Relaxed structures: Sc2GeS

In Sc2GeS, every Sc atom was replaced by Ga, Y or In. Each began in the structure of Sc2GeS, and the atoms and the lattice relaxed within its symmetry.

Sc2GeS (R-3m), relaxed in LDA (GPAW):
{"group": "R-3m", "cell": {"a": 3.667, "c": 18.569}, "sites": [["Ge", "3a", 0, 0, 0], ["S", "3b", 0, 0, 0.5], ["Sc", "6c", 0, 0, 0.2476]]}

Sc2GeS (R-3m), relaxed in MS0 (VASP):
{"group": "R-3m", "cell": {"a": 3.771, "c": 19.053}, "sites": [["Ge", "3a", 0, 0, 0], ["S", "3b", 0, 0, 0.5], ["Sc", "6c", 0, 0, 0.2499]]}

Sc2GeS (R-3m), relaxed in r2SCAN+SOC (our DFT code):
{"group": "R-3m", "cell": {"a": 3.781, "c": 18.882}, "sites": [["Ge", "3a", 0, 0, 0], ["S", "3b", 0, 0, 0.5], ["Sc", "6c", 0, 0, 0.2502]]}

Ga2GeS (R-3m), relaxed in PBEsol (our DFT code):
{"group": "R-3m", "cell": {"a": 3.557, "c": 19.716}, "sites": [["Ga", "6c", 0, 0, 0.2469], ["Ge", "3a", 0, 0, 0], ["S", "3b", 0, 0, 0.5]]}

Ga2GeS (R-3m), relaxed in LDA (GPAW):
{"group": "R-3m", "cell": {"a": 3.533, "c": 19.514}, "sites": [["Ga", "6c", 0, 0, 0.2471], ["Ge", "3a", 0, 0, 0], ["S", "3b", 0, 0, 0.5]]}

Ga2GeS (R-3m), relaxed in r2SCAN+SOC (our DFT code):
{"group": "R-3m", "cell": {"a": 3.612, "c": 19.425}, "sites": [["Ga", "6c", 0, 0, 0.2487], ["Ge", "3a", 0, 0, 0], ["S", "3b", 0, 0, 0.5]]}

Ga2GeS (R-3m), relaxed in HSE06 (our DFT code):
{"group": "R-3m", "cell": {"a": 3.609, "c": 19.606}, "sites": [["Ga", "6c", 0, 0, 0.248], ["Ge", "3a", 0, 0, 0], ["S", "3b", 0, 0, 0.5]]}

Y2GeS (R-3m), relaxed in LDA (GPAW):
{"group": "R-3m", "cell": {"a": 3.939, "c": 19.477}, "sites": [["Ge", "3a", 0, 0, 0], ["S", "3b", 0, 0, 0.5], ["Y", "6c", 0, 0, 0.2488]]}

Y2GeS (R-3m), relaxed in r2SCAN+SOC (our DFT code):
{"group": "R-3m", "cell": {"a": 4.056, "c": 19.9}, "sites": [["Ge", "3a", 0, 0, 0], ["S", "3b", 0, 0, 0.5], ["Y", "6c", 0, 0, 0.2514]]}

Y2GeS (R-3m), relaxed in HSE06 (our DFT code):
{"group": "R-3m", "cell": {"a": 4.053, "c": 19.846}, "sites": [["Ge", "3a", 0, 0, 0], ["S", "3b", 0, 0, 0.5], ["Y", "6c", 0, 0, 0.2514]]}

In2GeS (R-3m), relaxed in PBEsol (our DFT code):
{"group": "R-3m", "cell": {"a": 3.847, "c": 20.682}, "sites": [["Ge", "3a", 0, 0, 0], ["In", "6c", 0, 0, 0.2492], ["S", "3b", 0, 0, 0.5]]}

In2GeS (R-3m), relaxed in LDA (GPAW):
{"group": "R-3m", "cell": {"a": 3.809, "c": 20.334}, "sites": [["Ge", "3a", 0, 0, 0], ["In", "6c", 0, 0, 0.2496], ["S", "3b", 0, 0, 0.5]]}

In2GeS (R-3m), relaxed in MS0 (VASP):
{"group": "R-3m", "cell": {"a": 3.87, "c": 20.775}, "sites": [["Ge", "3a", 0, 0, 0], ["In", "6c", 0, 0, 0.2506], ["S", "3b", 0, 0, 0.5]]}

In2GeS (R-3m), relaxed in r2SCAN+SOC (our DFT code):
{"group": "R-3m", "cell": {"a": 3.912, "c": 20.366}, "sites": [["Ge", "3a", 0, 0, 0], ["In", "6c", 0, 0, 0.251], ["S", "3b", 0, 0, 0.5]]}

In2GeS (R-3m), relaxed in HSE06 (our DFT code):
{"group": "R-3m", "cell": {"a": 3.894, "c": 20.589}, "sites": [["Ge", "3a", 0, 0, 0], ["In", "6c", 0, 0, 0.2502], ["S", "3b", 0, 0, 0.5]]}

Ga2GeS (R-3m), held on the lattice of Sc2GeS, relaxed in r2SCAN (our DFT code):
{"group": "R-3m", "cell": {"a": 3.78, "c": 18.885}, "sites": [["Ga", "6c", 0, 0, 0.2503], ["Ge", "3a", 0, 0, 0], ["S", "3b", 0, 0, 0.5]]}

Ga2GeS (R-3m), held on the lattice of Sc2GeS, relaxed in PBEsol (our DFT code):
{"group": "R-3m", "cell": {"a": 3.711, "c": 18.758}, "sites": [["Ga", "6c", 0, 0, 0.249], ["Ge", "3a", 0, 0, 0], ["S", "3b", 0, 0, 0.5]]}

Ga2GeS (R-3m), held on the lattice of Sc2GeS, relaxed in LDA (GPAW):
{"group": "R-3m", "cell": {"a": 3.666, "c": 18.571}, "sites": [["Ga", "6c", 0, 0, 0.249], ["Ge", "3a", 0, 0, 0], ["S", "3b", 0, 0, 0.5]]}

Ga2GeS (R-3m), held on the lattice of Sc2GeS, relaxed in r2SCAN+SOC (our DFT code):
{"group": "R-3m", "cell": {"a": 3.781, "c": 18.88}, "sites": [["Ga", "6c", 0, 0, 0.2503], ["Ge", "3a", 0, 0, 0], ["S", "3b", 0, 0, 0.5]]}

Ga2GeS (R-3m), held on the lattice of Sc2GeS, relaxed in HSE06 (our DFT code):
{"group": "R-3m", "cell": {"a": 3.783, "c": 18.823}, "sites": [["Ga", "6c", 0, 0, 0.25], ["Ge", "3a", 0, 0, 0], ["S", "3b", 0, 0, 0.5]]}
